Relaxed structures: Sr2Pd4CuGe3

One point defect at a time was put into Sr2Pd4CuGe3: Pd vacancy (site 2 of 3); Ge-on-Pd antisite (site 3 of 3). The perfect cell has 30 atoms. Its lattice was held, and the atoms relaxed.

Sr2Pd4CuGe3 (P-4m2), relaxed in r2SCAN:
{"group": "P-4m2", "cell": {"a": 4.383, "c": 10.103}, "sites": [["Cu", "1c", 0.5, 0.5, 0.5], ["Ge", "1d", 0, 0, 0.5], ["Ge", "2g", 0, 0.5, 0.1245], ["Pd", "1a", 0, 0, 0], ["Pd", "1b", 0.5, 0.5, 0], ["Pd", "2g", 0, 0.5, 0.373], ["Sr", "2g", 0, 0.5, 0.744]]}

Sr2Pd4CuGe3 (started in P-4m2), relaxed in PBEsol (doubtful: it relaxed to a cell whose proportions differ from the given one's by over 8%):
{"group": "C222", "cell": {"a": 6.13, "b": 6.132, "c": 10.081}, "sites": [["Cu", "2c", 0, 0.5, 0.5], ["Ge", "2d", 0, 0, 0.5], ["Ge", "4k", 0.25, 0.25, 0.8744], ["Pd", "2a", 0, 0, 0], ["Pd", "2b", 0, 0.5, 0], ["Pd", "4k", 0.25, 0.25, 0.628], ["Sr", "4k", 0.25, 0.25, 0.2564]]}

A neutral Pd vacancy (site 2 of 3) in Sr2Pd4CuGe3 (P-4m2), 30-atom cell, relaxed in r2SCAN:
{"group": "C222", "cell": {"a": 6.198, "b": 18.595, "c": 10.103}, "sites": [["Cu", "2d", 0, 0, 0.5], ["Cu", "4h", 0, 0.3436, 0.5], ["Ge", "2c", 0, 0.5, 0.5], ["Ge", "4h", 0, 0.1586, 0.5], ["Ge", "4k", 0.25, 0.25, 0.8642], ["Ge", "8l", 0.24, 0.0841, 0.1118], ["Pd", "2b", 0, 0.5, 0], ["Pd", "4g", 0, 0.1731, 0], ["Pd", "4g", 0, 0.3317, 0], ["Pd", "4k", 0.25, 0.25, 0.6107], ["Pd", "8l", 0.248, 0.0794, 0.3603], ["Sr", "4k", 0.25, 0.25, 0.2645], ["Sr", "8l", 0.2492, 0.0825, 0.7519]]}

A neutral Pd vacancy (site 2 of 3) in Sr2Pd4CuGe3 (P-4m2), 30-atom cell, relaxed in PBEsol (doubtful: it relaxed to a cell whose proportions differ from the given one's by over 8%):
{"group": "C222", "cell": {"a": 6.13, "b": 18.397, "c": 10.081}, "sites": [["Cu", "2d", 0, 0, 0.5], ["Cu", "4h", 0, 0.3449, 0.5], ["Ge", "2c", 0, 0.5, 0.5], ["Ge", "4h", 0, 0.1575, 0.5], ["Ge", "4k", 0.25, 0.25, 0.8609], ["Ge", "8l", 0.2323, 0.0828, 0.1098], ["Pd", "2b", 0, 0.5, 0], ["Pd", "4g", 0, 0.1757, 0], ["Pd", "4g", 0, 0.3333, 0], ["Pd", "4k", 0.25, 0.25, 0.6097], ["Pd", "8l", 0.2471, 0.0788, 0.3573], ["Sr", "4k", 0.25, 0.25, 0.2656], ["Sr", "8l", 0.2479, 0.4172, 0.7511]]}

A neutral Ge-on-Pd antisite (site 3 of 3) in Sr2Pd4CuGe3 (P-4m2), 30-atom cell, relaxed in r2SCAN:
30
Lattice="-4.3828 -4.3828 0 -8.7657 4.3829 0 0 0 -10.1033" pbc="T T T"
Pd -2.257 -2.149 -10.096
Pd -4.383 0 -10.095
Pd -6.508 2.149 -10.096
Ge -10.957 0 -8.928
Ge -6.554 -0.025 -8.801
Ge -2.211 0.025 -8.801
Sr -8.766 2.191 -7.566
Sr -4.375 -2.191 -7.502
Sr -4.39 2.191 -7.502
Pd -10.957 0 -6.442
Pd -6.575 0.039 -6.289
Pd -2.191 -0.039 -6.289
Cu -6.574 -2.191 -5.063
Ge -13.098 0.021 -5.093
Ge -8.816 -0.021 -5.093
Ge -4.383 0 -5.038
Cu -10.833 2.116 -4.965
Cu -6.698 2.266 -4.965
Pd -8.791 -2.169 -3.818
Pd -4.357 -2.213 -3.818
Ge -8.766 2.191 -3.726
Sr -6.563 -0.007 -2.614
Sr -2.203 0.007 -2.614
Sr -10.957 0 -2.534
Ge -4.404 -2.159 -1.318
Ge -4.362 2.159 -1.318
Ge -8.766 2.191 -1.116
Pd -4.431 -4.315 -0.018
Pd -6.574 -2.191 -0.011
Pd -8.718 -0.068 -0.018

A neutral Ge-on-Pd antisite (site 3 of 3) in Sr2Pd4CuGe3 (P-4m2), 30-atom cell, relaxed in PBEsol (doubtful: it relaxed to a cell whose proportions differ from the given one's by over 8%):
30
Lattice="-4.3345 -4.3345 0 -8.6715 4.337 0 0 0 -10.081" pbc="T T T"
Pd -2.251 -2.095 -10.078
Pd -4.335 0.001 -10.067
Pd -6.42 2.096 -10.078
Ge -10.838 0.002 -8.953
Ge -6.472 -0.035 -8.741
Ge -2.198 0.037 -8.741
Sr -8.671 2.169 -7.56
Sr -4.326 -2.167 -7.471
Sr -4.344 2.169 -7.471
Pd -10.838 0.002 -6.499
Pd -2.15 -0.064 -6.254
Pd -6.521 0.065 -6.254
Cu -6.503 -2.166 -5.058
Ge -12.922 0.017 -5.083
Ge -8.754 -0.012 -5.083
Ge -4.335 0.001 -5.031
Cu -10.701 2.045 -4.955
Cu -6.641 2.294 -4.955
Pd -4.302 -2.189 -3.813
Pd -8.703 -2.144 -3.813
Ge -8.671 2.169 -3.681
Sr -6.496 -0.005 -2.63
Sr -2.175 0.006 -2.63
Sr -10.838 0.002 -2.501
Ge -4.368 -2.121 -1.343
Ge -4.302 2.122 -1.343
Ge -8.671 2.169 -1.089
Pd -4.412 -4.246 -0.018
Pd -6.503 -2.166 -0.004
Pd -8.593 -0.087 -0.018
